Relaxed structures: HfZrO4

Biaxial strain was applied to HfZrO4 in the (001) plane. Positive strain is tensile. The atoms and the rest of the lattice relaxed, so that the only stress is the imposed one.

HfZrO4 (P-4m2), +1% biaxial strain in the (001) plane, relaxed in PBE (VASP):
{"group": "P-4m2", "cell": {"a": 3.641, "c": 5.234}, "sites": [["Hf", "1a", 0, 0, 0], ["O", "2g", 0, 0.5, 0.1907], ["O", "2g", 0, 0.5, 0.6946], ["Zr", "1c", 0.5, 0.5, 0.5]]}

HfZrO4 (P-4m2), +2% biaxial strain in the (001) plane, relaxed in PBE (VASP):
{"group": "P-4m2", "cell": {"a": 3.678, "c": 5.217}, "sites": [["Hf", "1a", 0, 0, 0], ["O", "2g", 0, 0.5, 0.1889], ["O", "2g", 0, 0.5, 0.6928], ["Zr", "1c", 0.5, 0.5, 0.5]]}

HfZrO4 (P-4m2), +3% biaxial strain in the (001) plane, relaxed in PBE (VASP):
{"group": "P-4m2", "cell": {"a": 3.714, "c": 5.201}, "sites": [["Hf", "1a", 0, 0, 0], ["O", "2g", 0, 0.5, 0.187], ["O", "2g", 0, 0.5, 0.6908], ["Zr", "1c", 0.5, 0.5, 0.5]]}

HfZrO4 (P-4m2), +3% biaxial strain in the (001) plane, other dimensions held, relaxed in PBE (VASP):
{"group": "P-4m2", "cell": {"a": 3.714, "c": 5.255}, "sites": [["Hf", "1a", 0, 0, 0], ["O", "2g", 0, 0.5, 0.1839], ["O", "2g", 0, 0.5, 0.6877], ["Zr", "1c", 0.5, 0.5, 0.5]]}
